Computed properties of LuGaAl2O6 (C2/m)

This crystal was built from InGaAl2O6 (Cm; itself made from Ga2O3 by substitution) by replacing In by Lu.

PBEsol: plane-wave DFT (our DFT code), gave the structure
HSE06@PBE: hybrid DFT (GPAW), at the PBEsol geometry
SevenNet-0+D3(BJ): machine-learned potential, relaxed for itself
r2SCAN: meta-GGA DFT (our DFT code), at the PBEsol geometry

Computing times, on virtual CPUs of a shared Intel Xeon (Granite Rapids) server
Method | k-points | One run
PBEsol (our DFT code) | 9×5×9 | 3.1 min on 1 CPU
r2SCAN (our DFT code) | 9×5×9 | 2 min on 1 CPU
HSE06@PBE (GPAW) | 5×3×5 | not given
SevenNet-0+D3(BJ) | n/a | under 1 s on 1 CPU
One run is the wall time to compute the 10-atom cell from scratch, at fixed geometry with those k-points, plus any analysis of its bands, orbitals and charges, which differs between methods.

An atom moved by 1.2 Å as the cell relaxed, so its bonds may not be those that it was built with. The cell's proportions changed by 33% as it relaxed.

Band gap (eV): PBEsol gives 3.34, HSE06@PBE gives 5.60, r2SCAN gives 3.98
Formation energy (eV/atom): PBEsol gives −2.828, SevenNet-0+D3(BJ) gives −2.930
Volume per atom (Å³): PBEsol gives 11.45, SevenNet-0+D3(BJ) gives 11.44
Bulk modulus (GPa): SevenNet-0+D3(BJ) gives 152
Harmonic-mean electron mass (m_e): PBEsol gives 0.372, r2SCAN gives 0.393

In PBEsol the gap is nearly direct; the valence edge is mainly O p. In VASP, PBEsol gives a band gap of 3.68 eV.

At 0 K, SevenNet-0+D3(BJ) finds no imaginary vibration in a supercell of 20 atoms.

Monoclinic, C2/m (No. 12), with a = 10.817 Å, b = 3.291 Å, c = 6.759 Å, β = 107.9°
O 4i (0.6831, 0, 0.047), 4i (0.3631, 0, 0.384), 4i (0.0558, 0, 0.201)
Al 4i (0.2241, 0, 0.172)
Ga 2b (0, 1/2, 0)
Lu 2c (0, 0, 1/2)

Lu has 6 O at 2.19 to 2.28 Å; Al has 5 O at 1.73 to 2.03 Å; Ga has 6 O at 1.91 to 2.10 Å.